Relaxed structures: TaMo3S6Se2

One point defect at a time was put into TaMo3S6Se2: S vacancy (next to 3 Mo); Se vacancy. The perfect cell has 24 atoms. Its lattice was held, and the atoms relaxed.

A neutral S vacancy (next to 3 Mo) in TaMo3S6Se2 (Imm2), 24-atom cell, relaxed in PBE+D3(BJ):
23
Lattice="3.2254 0 -5.5824 3.2254 0 5.5824 -1.6127 -12.1273 -2.7912" pbc="T T T"
Mo 1.612 -6.046 -4.656
S 1.613 -10.581 -4.621
Se 3.218 -7.766 -3.742
S 3.263 -4.551 -3.712
Ta 3.226 -0.006 -3.724
S -0.002 -10.555 -1.869
S 3.228 -10.556 -1.87
Mo 0.021 -6.064 -1.858
Mo 3.203 -6.064 -1.858
S 3.224 -1.547 -1.831
Se 4.838 -4.355 -0.981
S 4.838 -7.56 -0.928
Se 1.612 -4.369 -0.943
Mo 1.614 -0.004 -0.911
Mo 4.837 -0.006 -0.912
Mo 1.612 -6.064 0.89
S 1.614 -1.575 0.922
S 4.837 -1.578 0.922
S 1.612 -10.585 0.966
Se 3.232 -7.766 1.84
S 3.188 -4.551 1.871
Ta 3.226 -0.002 1.858
S 3.227 -1.546 3.752

A neutral Se vacancy in TaMo3S6Se2 (Imm2), 24-atom cell, relaxed in PBE+D3(BJ):
23
Lattice="3.2254 0 -5.5824 3.2254 0 5.5824 -1.6127 -12.1273 -2.7912" pbc="T T T"
Mo 1.612 -6.065 -4.653
S 1.613 -10.587 -4.634
Se 3.255 -7.757 -3.7
S 3.213 -4.549 -3.721
Ta 3.229 -0.008 -3.736
S 0.002 -10.563 -1.879
S 3.225 -10.567 -1.879
Mo 0.032 -6.05 -1.84
Mo 3.192 -6.049 -1.84
S 3.224 -1.556 -1.842
S 4.837 -7.561 -0.964
S 1.612 -7.564 -0.925
Se 4.837 -4.347 -0.917
Mo 1.613 -0.004 -0.923
Mo 4.839 -0.005 -0.927
S 1.613 -10.591 0.946
Mo 1.612 -6.048 0.899
S 1.612 -1.589 0.905
S 4.84 -1.584 0.907
Ta 3.223 -0.012 1.846
Se 3.195 -7.757 1.882
S 3.237 -4.549 1.862
S 3.228 -1.557 3.742
